Computed properties of Ti4Ir3 (R-3)

Ti4Ir3 was built from Ti4Co3 (R-3) by replacing Co by Ir.

The DFT code relaxed the cell in PBEsol, with the DFT code's soft PAW datasets, plane waves to 420 eV, Gaussian smearing of 0.1 eV. That geometry also served for the hybrid HSE06. A copy was also relaxed with the machine-learned potential PET-OMat-S and r2SCAN.

Computing times, on virtual CPUs of a shared AMD EPYC server
Method | k-points | One run
PBEsol | 7×7×7 | 72 s on 1 CPU
r2SCAN | 7×7×7 | 61 s on 1 CPU
HSE06 | 7×7×7 | 57 s on 16 CPUs
PET-OMat-S | n/a | under 1 s on 1 CPU
One run is the wall time to compute the 14-atom cell from scratch, at fixed geometry with those k-points, plus any analysis of its bands, orbitals and charges, which differs between methods.

HSE06 tends to make a metal's bands too wide and its moments too large, so a GGA is often nearer to measurement. The density of states is a broadened average over interpolated bands, and can be 20% or more from the value at the Fermi level itself.

data_Ti4Ir3
_symmetry_space_group_name_H-M 'R-3'
_symmetry_Int_Tables_number 148
_cell_length_a 11.525
_cell_length_b 11.525
_cell_length_c 5.332
_cell_angle_alpha 90
_cell_angle_beta 90
_cell_angle_gamma 120
loop_
_atom_site_label
_atom_site_fract_x
_atom_site_fract_y
_atom_site_fract_z
Ti1 0 0 0
Ti2 0 0 0.5
Ti3 0.1894 0.2369 0.1643
Ir1 0.1427 0.4287 0.001

At 0 K, PBEsol finds no imaginary vibration at the zone centre.

Formation energy (eV/atom): PBEsol gives −0.784, PET-OMat-S gives −0.793, r2SCAN gives −0.855
Volume per atom (Å³): PBEsol gives 14.60, PET-OMat-S gives 15.14, r2SCAN gives 14.88
Bulk modulus (GPa): PET-OMat-S gives 193
Density of states within 0.4 eV of E_F (states/eV per atom): PBEsol gives 1.00, HSE06 gives 0.71, r2SCAN gives 0.97
Highest phonon at Γ (cm⁻¹): PBEsol gives 294, PET-OMat-S gives 277

It has no band gap in PBEsol, and the states at the Fermi level are mainly Ti d and Ir d. It has none in HSE06 either.